Relaxed structures: GaAl2N2As

Films of GaAl2N2As with (100) faces were cut to different thicknesses. Each has the bulk's composition, and bare surfaces. Indices refer to the conventional cell of the ordered crystal (I-4m2). The in-plane lattice was held at the bulk's, and all atoms relaxed.

The (100) surface of GaAl2N2As (I-4m2), 5.1 Å film, relaxed in LDA (VASP):
18
Lattice="3.3751 0 0 0 14.5673 0 0 0 16.375" pbc="T T F"
As 0 3.538 5.928
N 0 8.3 6.574
Al 1.688 9.037 6.633
N 0 13.802 6.646
Ga 1.688 0.044 6.765
Al 1.688 4.944 6.758
N 1.688 1.43 8.188
Al 0 2.357 8.188
N 1.688 6.139 8.188
Ga 0 7.231 8.188
As 1.688 10.96 8.188
Al 0 12.733 8.188
Ga 1.688 0.044 9.61
Al 1.688 4.944 9.617
Al 1.688 9.037 9.742
N 0 13.802 9.729
N 0 8.3 9.801
As 0 3.538 10.447

The (100) surface of GaAl2N2As (I-4m2), 6.8 Å film, relaxed in LDA (VASP):
24
Lattice="3.3751 0 0 0 14.5673 0 0 0 18.0626" pbc="T T F"
As 0 3.642 6.178
N 0 13.942 6.491
Al 1.688 8.834 6.566
Ga 1.688 0.148 6.71
N 0 8.131 6.671
Al 1.688 4.849 7.271
As 1.688 10.939 7.729
Al 0 12.616 7.773
Al 0 2.283 8.227
N 1.688 1.321 8.257
Ga 0 7.24 8.365
N 1.688 6.177 8.553
N 0 13.46 9.51
Ga 1.688 14.524 9.697
N 0 8.604 9.806
Al 1.688 9.567 9.835
As 0 3.655 10.334
Al 1.688 5.332 10.29
Al 0 12.133 10.791
N 1.688 0.847 11.392
Ga 0 7.432 11.352
Al 0 1.55 11.496
N 1.688 6.658 11.572
As 1.688 10.925 11.884

The (100) surface of GaAl2N2As (I-4m2), 8.4 Å film, relaxed in LDA (VASP):
30
Lattice="3.3751 0 0 0 14.5673 0 0 0 19.7501" pbc="T T F"
As 0 3.564 5.922
N 0 8.355 6.596
Al 1.688 9.041 6.563
N 0 13.711 6.753
Ga 1.688 14.466 6.879
Al 1.688 4.707 7.162
Al 0 2.215 7.991
As 1.688 10.945 8.007
N 1.688 1.28 8.24
N 1.688 6.25 8.24
Ga 0 7.297 8.181
Al 0 12.602 8.251
Ga 1.688 0.171 9.875
As 0 3.731 9.875
Al 1.688 5.35 9.875
N 0 8.357 9.875
Al 1.688 9.355 9.875
N 0 13.605 9.875
N 1.688 1.28 11.51
N 1.688 6.25 11.51
Al 0 12.602 11.499
Ga 0 7.297 11.57
As 1.688 10.945 11.743
Al 0 2.215 11.759
Al 1.688 4.707 12.588
Ga 1.688 14.466 12.871
N 0 13.711 12.997
N 0 8.355 13.154
Al 1.688 9.041 13.187
As 0 3.564 13.828

The (100) surface of GaAl2N2As (I-4m2), 10.1 Å film, relaxed in LDA (VASP):
36
Lattice="3.3751 0 0 0 14.5673 0 0 0 21.4376" pbc="T T F"
As 0 3.66 5.983
Al 1.688 8.888 6.583
N 0 8.198 6.679
N 0 13.762 6.667
Ga 1.688 14.516 6.802
Al 1.688 4.74 7.272
As 1.688 10.922 7.842
Al 0 2.226 7.979
Al 0 12.604 8.118
N 1.688 1.302 8.204
Ga 0 7.208 8.311
N 1.688 6.182 8.456
Ga 1.688 0.163 9.812
Al 1.688 9.368 9.765
N 0 13.624 9.751
As 0 3.683 9.913
N 0 8.398 9.902
Al 1.688 5.304 10.137
Al 0 12.588 11.301
N 1.688 1.114 11.536
As 1.688 10.966 11.525
Ga 0 7.446 11.626
Al 0 2.084 11.673
N 1.688 6.34 11.686
N 0 13.466 12.981
Ga 1.688 14.492 13.126
N 0 8.586 13.234
Al 1.688 5.321 13.319
Al 1.688 9.51 13.459
As 0 3.639 13.596
Al 0 12.023 14.166
Ga 0 7.232 14.635
N 1.688 0.915 14.759
N 1.688 6.478 14.771
Al 0 1.605 14.854
As 1.688 10.943 15.455
